Orthorhombic Ti5Mg3 from first principles

Ti5Mg3 was derived from Ti5Al3 (Cmmm) by replacing Al by Mg.

Structure relaxed by r2SCAN in our DFT code. Also run on that structure: the hybrid HISS+SOC (our DFT code). Relaxed separately: the hybrid HSE06 (our DFT code) and PBEsol (our DFT code).

Computing times, on virtual CPUs of a shared AMD EPYC server
Method | k-points | One run
r2SCAN (our DFT code) | 6×6×9 | 54 s on 1 CPU
r2SCAN (VASP) | 6×6×9 | not given
PBEsol (our DFT code) | 6×6×9 | 36 s on 1 CPU
TM (VASP) | 6×6×9 | not given
HISS+SOC (our DFT code) | 5×5×7 | 9.4 min on 12 CPUs
HSE06 (our DFT code) | 5×5×7 | 52 s on 4 CPUs
One run is the wall time to compute the 8-atom cell from scratch, at fixed geometry with those k-points, plus any analysis of its bands, orbitals and charges, which differs between methods.

HSE06 tends to make a metal's bands too wide and its moments too large, so a GGA is often nearer to measurement. HISS+SOC tends to make a metal's bands too wide and its moments too large, so a GGA is often nearer to measurement. HISS is a doubly range-separated hybrid on PBE, with exact exchange only at middle range. The density of states is a broadened average over interpolated bands, and can be 20% or more from the value at the Fermi level itself.

data_Ti5Mg3
_symmetry_space_group_name_H-M 'Cmmm'
_symmetry_Int_Tables_number 65
_cell_length_a 8.027
_cell_length_b 9.003
_cell_length_c 4.09
_cell_angle_alpha 90
_cell_angle_beta 90
_cell_angle_gamma 90
loop_
_atom_site_label
_atom_site_fract_x
_atom_site_fract_y
_atom_site_fract_z
Mg1 0 0.5 0
Mg2 0.2628 0 0.5
Ti1 0 0 0
Ti2 0.25 0.25 0
Ti3 0 0.2176 0.5

Property | Method and value
Formation energy (eV/atom) | r2SCAN gives 0.200, HSE06 gives 0.251, PBEsol gives 0.198
Volume per atom (Å³) | r2SCAN gives 18.47, HSE06 gives 18.38, PBEsol gives 17.96
Bulk modulus (GPa) | PBEsol gives 82
Density of states at E_F (states/eV per atom) | r2SCAN gives 1.36, HSE06 gives 0.92, PBEsol gives 1.49, HISS+SOC gives 0.84
Shear modulus (GPa) | PBEsol gives 34
Debye temperature from elasticity (K) | PBEsol gives 393
Highest phonon at Γ (cm⁻¹) | PBEsol gives 333

It has no band gap in r2SCAN, and the states at the Fermi level are mainly Ti d. It has none in HISS+SOC or HSE06 either. The force field EAM disagrees on the bulk modulus, giving 105 GPa.

At 0 K, PBEsol finds no imaginary vibration at the zone centre. In r2SCAN it is unstable against its elements.